Relaxed structures: Sr3B2O6

In Sr3B2O6, one B atom in 8 was replaced by Si, Ga or Ge. All runs used one cell of 44 atoms, in which the atoms and the lattice relaxed.

Sr3B2O6 (R-3c), relaxed in HSE06:
{"group": "R-3c", "cell": {"a": 9.025, "c": 12.74}, "sites": [["B", "12c", 0, 0, 0.1159], ["O", "36f", 0.0095, 0.1579, 0.3852], ["Sr", "18e", 0, 0.3533, 0.25]]}

Sr3B2O6 (R-3c), relaxed in r2SCAN+D3(BJ)-ATM:
{"group": "R-3c", "cell": {"a": 9.042, "c": 12.43}, "sites": [["B", "12c", 0, 0, 0.1156], ["O", "36f", 0.0104, 0.1584, 0.3857], ["Sr", "18e", 0, 0.3553, 0.25]]}

Si substituting for B in Sr3B2O6 (R-3c), 1 in 8, spin-polarized, relaxed in HSE06:
{"group": "R3", "cell": {"a": 9.087, "c": 25.521}, "sites": [["B", "3a", 0, 0, 0.0522], ["B", "3a", 0, 0, 0.1935], ["B", "3a", 0, 0, 0.311], ["B", "3a", 0, 0, 0.4425], ["B", "3a", 0, 0, 0.5562], ["B", "3a", 0, 0, 0.6905], ["B", "3a", 0, 0, 0.8066], ["O", "9b", 0.0066, 0.8515, 0.31], ["O", "9b", 0.0068, 0.1556, 0.5556], ["O", "9b", 0.01, 0.8529, 0.8061], ["O", "9b", 0.011, 0.1602, 0.0584], ["O", "9b", 0.1565, 0.1484, 0.4431], ["O", "9b", 0.1572, 0.0094, 0.1941], ["O", "9b", 0.158, 0.0118, 0.6911], ["O", "9b", 0.17, 0.6834, 0.6105], ["Si", "3a", 0, 0, 0.96], ["Sr", "9b", 0.001, 0.3526, 0.1241], ["Sr", "9b", 0.0215, 0.6849, 0.2048], ["Sr", "9b", 0.0227, 0.6889, 0.7083], ["Sr", "9b", 0.0228, 0.3491, 0.9565]]}

Si substituting for B in Sr3B2O6 (R-3c), 1 in 8, spin-polarized, relaxed in PBEsol:
{"group": "R3", "cell": {"a": 9.065, "c": 24.953}, "sites": [["B", "3a", 0, 0, 0.0509], ["B", "3a", 0, 0, 0.1937], ["B", "3a", 0, 0, 0.3103], ["B", "3a", 0, 0, 0.4427], ["B", "3a", 0, 0, 0.556], ["B", "3a", 0, 0, 0.691], ["B", "3a", 0, 0, 0.8062], ["O", "9b", 0.0077, 0.8508, 0.3093], ["O", "9b", 0.0079, 0.1574, 0.5553], ["O", "9b", 0.0105, 0.8519, 0.8057], ["O", "9b", 0.0117, 0.1622, 0.0579], ["O", "9b", 0.158, 0.1493, 0.4434], ["O", "9b", 0.1588, 0.0101, 0.1943], ["O", "9b", 0.1594, 0.0121, 0.6917], ["O", "9b", 0.1685, 0.6835, 0.6108], ["Si", "3a", 0, 0, 0.9607], ["Sr", "9b", 0.0002, 0.6433, 0.3752], ["Sr", "9b", 0.0008, 0.3543, 0.1242], ["Sr", "9b", 0.0233, 0.6872, 0.2049], ["Sr", "9b", 0.024, 0.3478, 0.9568]]}

Si substituting for B in Sr3B2O6 (R-3c), 1 in 8, spin-polarized, relaxed in r2SCAN:
{"group": "R3", "cell": {"a": 9.115, "c": 25.142}, "sites": [["B", "3a", 0, 0, 0.1935], ["B", "3a", 0, 0, 0.3092], ["B", "3a", 0, 0, 0.4438], ["B", "3a", 0, 0, 0.5575], ["B", "3a", 0, 0, 0.6894], ["B", "3a", 0, 0, 0.8065], ["B", "3a", 0, 0, 0.9485], ["O", "9b", 0.0086, 0.8519, 0.5568], ["O", "9b", 0.01, 0.1575, 0.8058], ["O", "9b", 0.012, 0.1581, 0.3085], ["O", "9b", 0.0165, 0.8366, 0.0562], ["O", "9b", 0.1555, 0.1481, 0.6904], ["O", "9b", 0.1561, 0.0078, 0.4445], ["O", "9b", 0.1573, 0.1469, 0.1941], ["O", "9b", 0.1607, 0.0115, 0.9418], ["Si", "3a", 0, 0, 0.0402], ["Sr", "9b", 0, 0.6433, 0.6248], ["Sr", "9b", 0.0028, 0.6463, 0.1284], ["Sr", "9b", 0.0092, 0.3187, 0.71], ["Sr", "9b", 0.0206, 0.3341, 0.2091]]}

Si substituting for B in Sr3B2O6 (R-3c), 1 in 8, spin-polarized, relaxed in r2SCAN+D3(BJ)-ATM:
{"group": "R3", "cell": {"a": 9.102, "c": 24.935}, "sites": [["B", "3a", 0, 0, 0.1934], ["B", "3a", 0, 0, 0.3091], ["B", "3a", 0, 0, 0.4437], ["B", "3a", 0, 0, 0.5576], ["B", "3a", 0, 0, 0.6896], ["B", "3a", 0, 0, 0.8067], ["B", "3a", 0, 0, 0.9488], ["O", "9b", 0.009, 0.852, 0.5568], ["O", "9b", 0.0104, 0.1578, 0.8059], ["O", "9b", 0.0122, 0.1583, 0.3084], ["O", "9b", 0.0166, 0.8366, 0.0563], ["O", "9b", 0.1558, 0.1481, 0.6906], ["O", "9b", 0.1565, 0.0083, 0.4444], ["O", "9b", 0.1576, 0.1469, 0.194], ["O", "9b", 0.1612, 0.0118, 0.9419], ["Si", "3a", 0, 0, 0.0402], ["Sr", "9b", 0.0025, 0.6454, 0.1284], ["Sr", "9b", 0.01, 0.3191, 0.7098], ["Sr", "9b", 0.0213, 0.334, 0.2091], ["Sr", "9b", 0.0238, 0.6904, 0.9581]]}

Ga substituting for B in Sr3B2O6 (R-3c), 1 in 8, relaxed in HSE06:
{"group": "R3", "cell": {"a": 9.133, "c": 25.338}, "sites": [["B", "3a", 0, 0, 0.1913], ["B", "3a", 0, 0, 0.3076], ["B", "3a", 0, 0, 0.4443], ["B", "3a", 0, 0, 0.5587], ["B", "3a", 0, 0, 0.6892], ["B", "3a", 0, 0, 0.8076], ["B", "3a", 0, 0, 0.9403], ["Ga", "3a", 0, 0, 0.0535], ["O", "9b", 0.0095, 0.8529, 0.5581], ["O", "9b", 0.0108, 0.1571, 0.8072], ["O", "9b", 0.0122, 0.1577, 0.3071], ["O", "9b", 0.0227, 0.8197, 0.0535], ["O", "9b", 0.1549, 0.0065, 0.4449], ["O", "9b", 0.1553, 0.1458, 0.6902], ["O", "9b", 0.1562, 0.1462, 0.1914], ["O", "9b", 0.1563, 0.0103, 0.942], ["Sr", "9b", 0.0001, 0.3552, 0.8762], ["Sr", "9b", 0.0009, 0.6449, 0.6271], ["Sr", "9b", 0.0031, 0.6437, 0.1285], ["Sr", "9b", 0.0081, 0.3188, 0.7096]]}

Ga substituting for B in Sr3B2O6 (R-3c), 1 in 8, relaxed in PBEsol:
{"group": "R3", "cell": {"a": 9.106, "c": 24.792}, "sites": [["B", "3a", 0, 0, 0.1919], ["B", "3a", 0, 0, 0.3072], ["B", "3a", 0, 0, 0.4445], ["B", "3a", 0, 0, 0.5584], ["B", "3a", 0, 0, 0.6897], ["B", "3a", 0, 0, 0.8075], ["B", "3a", 0, 0, 0.9407], ["Ga", "3a", 0, 0, 0.0532], ["O", "9b", 0.0101, 0.852, 0.5577], ["O", "9b", 0.0117, 0.1589, 0.8071], ["O", "9b", 0.0122, 0.159, 0.3066], ["O", "9b", 0.022, 0.8179, 0.0533], ["O", "9b", 0.1569, 0.0078, 0.4451], ["O", "9b", 0.1573, 0.1465, 0.6907], ["O", "9b", 0.1579, 0.1473, 0.1921], ["O", "9b", 0.1581, 0.0109, 0.9425], ["Sr", "9b", 0.0002, 0.3565, 0.876], ["Sr", "9b", 0.0027, 0.6417, 0.1285], ["Sr", "9b", 0.0113, 0.3204, 0.7094], ["Sr", "9b", 0.0232, 0.6898, 0.9599]]}

Ga substituting for B in Sr3B2O6 (R-3c), 1 in 8, relaxed in r2SCAN:
{"group": "R3", "cell": {"a": 9.158, "c": 24.969}, "sites": [["B", "3a", 0, 0, 0.1915], ["B", "3a", 0, 0, 0.3073], ["B", "3a", 0, 0, 0.4441], ["B", "3a", 0, 0, 0.5586], ["B", "3a", 0, 0, 0.6896], ["B", "3a", 0, 0, 0.8077], ["B", "3a", 0, 0, 0.9406], ["Ga", "3a", 0, 0, 0.0544], ["O", "9b", 0.01, 0.8532, 0.5579], ["O", "9b", 0.0117, 0.1576, 0.8073], ["O", "9b", 0.012, 0.1577, 0.3067], ["O", "9b", 0.0214, 0.8192, 0.0536], ["O", "9b", 0.1556, 0.0078, 0.4448], ["O", "9b", 0.1559, 0.1453, 0.6906], ["O", "9b", 0.1565, 0.1461, 0.1917], ["O", "9b", 0.1567, 0.0107, 0.9424], ["Sr", "9b", 0.0002, 0.6438, 0.6266], ["Sr", "9b", 0.0003, 0.3564, 0.8761], ["Sr", "9b", 0.0028, 0.6415, 0.1285], ["Sr", "9b", 0.0112, 0.3205, 0.7093]]}

Ga substituting for B in Sr3B2O6 (R-3c), 1 in 8, relaxed in r2SCAN+D3(BJ)-ATM:
{"group": "R3", "cell": {"a": 9.143, "c": 24.77}, "sites": [["B", "3a", 0, 0, 0.0594], ["B", "3a", 0, 0, 0.1922], ["B", "3a", 0, 0, 0.3104], ["B", "3a", 0, 0, 0.4414], ["B", "3a", 0, 0, 0.556], ["B", "3a", 0, 0, 0.6927], ["B", "3a", 0, 0, 0.8085], ["Ga", "3a", 0, 0, 0.9452], ["O", "9b", 0.0083, 0.156, 0.5552], ["O", "9b", 0.0107, 0.8539, 0.8083], ["O", "9b", 0.011, 0.8547, 0.3094], ["O", "9b", 0.0111, 0.157, 0.0576], ["O", "9b", 0.1525, 0.6882, 0.613], ["O", "9b", 0.1571, 0.1467, 0.4421], ["O", "9b", 0.1579, 0.0122, 0.6934], ["O", "9b", 0.1579, 0.0122, 0.1927], ["Sr", "9b", 0, 0.6433, 0.3735], ["Sr", "9b", 0.0236, 0.3337, 0.4573], ["Sr", "9b", 0.0245, 0.3457, 0.9575], ["Sr", "9b", 0.0286, 0.6927, 0.2049]]}

Ge substituting for B in Sr3B2O6 (R-3c), 1 in 8, spin-polarized, relaxed in HSE06:
{"group": "R3", "cell": {"a": 9.092, "c": 25.583}, "sites": [["B", "3a", 0, 0, 0.1927], ["B", "3a", 0, 0, 0.3071], ["B", "3a", 0, 0, 0.4416], ["B", "3a", 0, 0, 0.5569], ["B", "3a", 0, 0, 0.6883], ["B", "3a", 0, 0, 0.8078], ["B", "3a", 0, 0, 0.9417], ["Ge", "3a", 0, 0, 0.0773], ["O", "9b", 0.0099, 0.8526, 0.5564], ["O", "9b", 0.011, 0.1576, 0.3066], ["O", "9b", 0.0117, 0.1581, 0.8074], ["O", "9b", 0.0149, 0.825, 0.0542], ["O", "9b", 0.1562, 0.0079, 0.4424], ["O", "9b", 0.1564, 0.1463, 0.6891], ["O", "9b", 0.1571, 0.1479, 0.1939], ["O", "9b", 0.1572, 0.01, 0.9421], ["Sr", "9b", 0.0015, 0.6456, 0.6255], ["Sr", "9b", 0.0017, 0.3545, 0.8761], ["Sr", "9b", 0.0037, 0.6423, 0.1285], ["Sr", "9b", 0.0097, 0.3552, 0.3734]]}

Ge substituting for B in Sr3B2O6 (R-3c), 1 in 8, spin-polarized, relaxed in PBEsol:
{"group": "R3", "cell": {"a": 9.071, "c": 24.956}, "sites": [["B", "3a", 0, 0, 0.0576], ["B", "3a", 0, 0, 0.1926], ["B", "3a", 0, 0, 0.3106], ["B", "3a", 0, 0, 0.4431], ["B", "3a", 0, 0, 0.558], ["B", "3a", 0, 0, 0.6936], ["B", "3a", 0, 0, 0.8079], ["Ge", "3a", 0, 0, 0.9213], ["O", "9b", 0.0092, 0.1582, 0.5572], ["O", "9b", 0.0099, 0.8511, 0.8063], ["O", "9b", 0.0106, 0.1588, 0.0573], ["O", "9b", 0.0113, 0.853, 0.3099], ["O", "9b", 0.1573, 0.6819, 0.6128], ["O", "9b", 0.1588, 0.1483, 0.4437], ["O", "9b", 0.1591, 0.0114, 0.6941], ["O", "9b", 0.1597, 0.0126, 0.193], ["Sr", "9b", 0.0225, 0.3347, 0.4575], ["Sr", "9b", 0.0232, 0.3414, 0.9601], ["Sr", "9b", 0.0234, 0.689, 0.708], ["Sr", "9b", 0.0297, 0.6934, 0.2052]]}

Ge substituting for B in Sr3B2O6 (R-3c), 1 in 8, spin-polarized, relaxed in r2SCAN:
{"group": "R3", "cell": {"a": 9.118, "c": 25.185}, "sites": [["B", "3a", 0, 0, 0.0581], ["B", "3a", 0, 0, 0.1925], ["B", "3a", 0, 0, 0.3109], ["B", "3a", 0, 0, 0.4429], ["B", "3a", 0, 0, 0.5581], ["B", "3a", 0, 0, 0.693], ["B", "3a", 0, 0, 0.8071], ["Ge", "3a", 0, 0, 0.9224], ["O", "9b", 0.0089, 0.1568, 0.5573], ["O", "9b", 0.0098, 0.8523, 0.8059], ["O", "9b", 0.0105, 0.1575, 0.0577], ["O", "9b", 0.0107, 0.8539, 0.3101], ["O", "9b", 0.1574, 0.1472, 0.4436], ["O", "9b", 0.1578, 0.0113, 0.6936], ["O", "9b", 0.1584, 0.0122, 0.193], ["O", "9b", 0.1588, 0.6819, 0.6131], ["Sr", "9b", 0.022, 0.3345, 0.4575], ["Sr", "9b", 0.0231, 0.342, 0.9601], ["Sr", "9b", 0.0233, 0.689, 0.708], ["Sr", "9b", 0.0288, 0.6925, 0.2052]]}

Ge substituting for B in Sr3B2O6 (R-3c), 1 in 8, spin-polarized, relaxed in r2SCAN+D3(BJ)-ATM:
{"group": "R3", "cell": {"a": 9.104, "c": 24.974}, "sites": [["B", "3a", 0, 0, 0.1927], ["B", "3a", 0, 0, 0.307], ["B", "3a", 0, 0, 0.4419], ["B", "3a", 0, 0, 0.5572], ["B", "3a", 0, 0, 0.6893], ["B", "3a", 0, 0, 0.8074], ["B", "3a", 0, 0, 0.942], ["Ge", "3a", 0, 0, 0.0779], ["O", "9b", 0.0106, 0.8528, 0.5565], ["O", "9b", 0.0116, 0.158, 0.3063], ["O", "9b", 0.0126, 0.1587, 0.807], ["O", "9b", 0.0156, 0.8257, 0.0535], ["O", "9b", 0.1571, 0.146, 0.6901], ["O", "9b", 0.1572, 0.0094, 0.4427], ["O", "9b", 0.1578, 0.0108, 0.9424], ["O", "9b", 0.1578, 0.1477, 0.194], ["Sr", "9b", 0.0008, 0.6438, 0.6252], ["Sr", "9b", 0.001, 0.3559, 0.8758], ["Sr", "9b", 0.0027, 0.64, 0.128], ["Sr", "9b", 0.0083, 0.3569, 0.3732]]}
